Relaxed structures: Cd2HgSeTe2

Films of Cd2HgSeTe2 with (010) faces were cut to different thicknesses. Each has the bulk's composition, and bare surfaces. Indices refer to the conventional cell of the ordered crystal (Cm). The in-plane lattice was held at the bulk's, and all atoms relaxed.

Cd2HgSeTe2 (Cm), relaxed in HSE06:
{"group": "Cm", "cell": {"a": 15.063, "b": 4.552, "c": 6.412, "beta": 115.17}, "sites": [["Cd", "2a", 0.1747, 0.5, 0.6856], ["Cd", "2a", 0.3327, 0, 0.3119], ["Hg", "2a", 0.4935, 0.5, 0.0017], ["Se", "2a", 0.3331, 0.5, 0.0868], ["Te", "2a", 0.1679, 0, 0.4178], ["Te", "2a", 0.4981, 0, 0.7461]]}

The (010) surface of Cd2HgSeTe2 (Cm), 4.5 Å film, relaxed in HSE06:
12
Lattice="13.6364 0.0094 0 -0.0021 6.4136 0 0 0 15.2509" pbc="T T F"
Te 0.033 4.571 6.134
Te 9.035 4.589 6.172
Se 4.552 4.587 6.475
Cd 11.358 3.392 7.157
Cd 2.334 3.481 7.295
Hg 6.771 3.454 7.336
Hg 13.59 0.252 7.915
Cd 9.153 0.279 7.956
Cd 4.541 0.181 8.094
Se 11.371 1.385 8.776
Te 2.218 1.378 9.079
Te 6.852 1.369 9.117

The (010) surface of Cd2HgSeTe2 (Cm), 4.5 Å film, relaxed in PBEsol:
12
Lattice="13.5014 0.0082 0 -0.0026 6.3488 0 0 0 15.2509" pbc="T T F"
Te 0.03 4.518 6.139
Te 8.955 4.542 6.172
Se 4.501 4.543 6.445
Cd 11.246 3.354 7.183
Cd 2.312 3.449 7.308
Hg 6.699 3.423 7.339
Cd 9.065 0.279 7.943
Hg 13.451 0.253 7.912
Cd 4.497 0.176 8.068
Se 11.253 1.372 8.806
Te 6.782 1.347 9.112
Te 2.206 1.363 9.079

The (010) surface of Cd2HgSeTe2 (Cm), 4.5 Å film, relaxed in r2SCAN:
12
Lattice="13.6304 0.0069 0 -0.0033 6.4031 0 0 0 15.2509" pbc="T T F"
Te 0.032 4.552 6.116
Te 9.032 4.58 6.162
Se 4.547 4.578 6.467
Cd 11.352 3.389 7.167
Cd 2.331 3.481 7.305
Hg 6.77 3.447 7.354
Hg 13.587 0.249 7.897
Cd 9.148 0.283 7.946
Cd 4.538 0.184 8.084
Se 11.364 1.38 8.784
Te 2.218 1.375 9.089
Te 6.849 1.354 9.135

The (010) surface of Cd2HgSeTe2 (Cm), 6.8 Å film, relaxed in HSE06:
18
Lattice="13.6364 0.0094 0 -0.0021 6.4136 0 0 0 17.5018" pbc="T T F"
Te 13.604 4.79 6.231
Te 9.122 4.821 6.272
Se 4.526 4.814 6.423
Cd 2.349 3.501 6.915
Hg 6.757 3.58 6.948
Cd 11.348 3.319 6.976
Te 2.236 1.403 8.751
Te 6.811 1.429 8.751
Se 11.4 1.393 8.751
Hg 13.583 6.015 8.751
Cd 4.528 6.117 8.751
Cd 9.19 6.243 8.751
Cd 11.348 3.319 10.525
Cd 2.349 3.501 10.587
Hg 6.757 3.58 10.554
Se 4.526 4.814 11.079
Te 9.122 4.821 11.23
Te 13.604 4.79 11.271

The (010) surface of Cd2HgSeTe2 (Cm), 6.8 Å film, relaxed in PBEsol:
18
Lattice="13.5014 0.0082 0 -0.0026 6.3488 0 0 0 17.5018" pbc="T T F"
Te 13.468 4.747 6.234
Te 9.036 4.78 6.286
Se 4.476 4.78 6.424
Cd 11.239 3.301 7.028
Cd 2.321 3.483 6.971
Hg 6.686 3.549 7.001
Te 2.213 1.37 8.751
Te 6.746 1.383 8.751
Se 11.295 1.357 8.751
Hg 13.443 5.935 8.751
Cd 4.479 6.03 8.751
Cd 9.107 6.155 8.751
Cd 11.239 3.301 10.473
Cd 2.321 3.483 10.53
Hg 6.686 3.549 10.501
Se 4.476 4.78 11.078
Te 9.036 4.78 11.215
Te 13.468 4.747 11.268

The (010) surface of Cd2HgSeTe2 (Cm), 6.8 Å film, relaxed in r2SCAN:
18
Lattice="13.6304 0.0069 0 -0.0033 6.4031 0 0 0 17.5018" pbc="T T F"
Te 13.596 4.775 6.204
Te 9.125 4.823 6.268
Se 4.515 4.819 6.418
Cd 2.348 3.504 6.939
Cd 11.34 3.317 6.997
Hg 6.754 3.596 6.977
Te 2.217 1.391 8.751
Te 6.81 1.413 8.751
Se 11.411 1.379 8.751
Hg 13.574 5.922 8.751
Cd 4.515 6.106 8.751
Cd 9.199 6.23 8.751
Cd 11.34 3.317 10.504
Hg 6.754 3.596 10.525
Cd 2.348 3.504 10.563
Se 4.515 4.819 11.084
Te 9.125 4.823 11.234
Te 13.596 4.775 11.298

The (010) surface of Cd2HgSeTe2 (Cm), 9.0 Å film, relaxed in HSE06:
24
Lattice="13.6364 0.0094 0 -0.0021 6.4136 0 0 0 19.7526" pbc="T T F"
Te 9.102 4.78 6.179
Te 13.613 4.757 6.165
Se 4.532 4.799 6.399
Cd 2.345 3.559 7.039
Hg 6.758 3.596 7.045
Cd 11.348 3.414 7.102
Hg 13.582 6.305 8.473
Cd 9.17 6.358 8.505
Cd 4.542 6.174 8.633
Te 6.801 1.484 8.847
Se 11.369 1.464 8.829
Te 2.278 1.477 8.871
Se 4.55 4.666 10.924
Te 9.095 4.689 10.882
Te 13.618 4.696 10.905
Cd 11.361 2.972 11.12
Cd 2.353 3.146 11.248
Hg 6.765 3.094 11.279
Cd 4.531 0.203 12.651
Cd 9.164 0.357 12.714
Hg 13.577 0.393 12.707
Se 11.351 1.597 13.354
Te 6.796 1.546 13.588
Te 2.285 1.568 13.574

The (010) surface of Cd2HgSeTe2 (Cm), 9.0 Å film, relaxed in PBEsol:
24
Lattice="13.5014 0.0082 0 -0.0026 6.3488 0 0 0 19.7526" pbc="T T F"
Te 9.02 4.734 6.202
Te 13.477 4.708 6.186
Se 4.478 4.761 6.401
Cd 2.317 3.541 7.106
Hg 6.686 3.573 7.096
Cd 11.239 3.399 7.173
Hg 13.445 6.231 8.495
Cd 9.083 6.283 8.514
Cd 4.495 6.098 8.635
Se 11.256 1.439 8.859
Te 2.26 1.454 8.896
Te 6.734 1.452 8.862
Se 4.504 4.61 10.894
Te 9.01 4.633 10.856
Te 13.483 4.63 10.89
Cd 11.247 2.928 11.118
Cd 2.334 3.105 11.239
Hg 6.696 3.052 11.258
Cd 4.49 0.221 12.58
Cd 9.069 0.371 12.647
Hg 13.438 0.402 12.656
Se 11.23 1.59 13.352
Te 6.728 1.529 13.566
Te 2.271 1.555 13.55

The (010) surface of Cd2HgSeTe2 (Cm), 9.0 Å film, relaxed in r2SCAN:
24
Lattice="13.6304 0.0069 0 -0.0033 6.4031 0 0 0 19.7526" pbc="T T F"
Te 13.605 4.736 6.144
Te 9.105 4.775 6.168
Se 4.52 4.797 6.386
Cd 11.342 3.421 7.135
Cd 2.34 3.567 7.068
Hg 6.755 3.61 7.072
Cd 9.169 6.344 8.497
Hg 13.578 6.275 8.46
Cd 4.536 6.153 8.628
Se 11.364 1.455 8.841
Te 2.278 1.471 8.882
Te 6.796 1.469 8.851
Se 4.547 4.653 10.912
Te 9.092 4.676 10.87
Te 13.61 4.674 10.902
Cd 11.353 2.955 11.125
Cd 2.355 3.139 11.256
Hg 6.765 3.07 11.293
Cd 4.528 0.216 12.618
Cd 9.157 0.369 12.685
Hg 13.572 0.412 12.681
Se 11.337 1.598 13.367
Te 6.791 1.531 13.609
Te 2.291 1.57 13.584
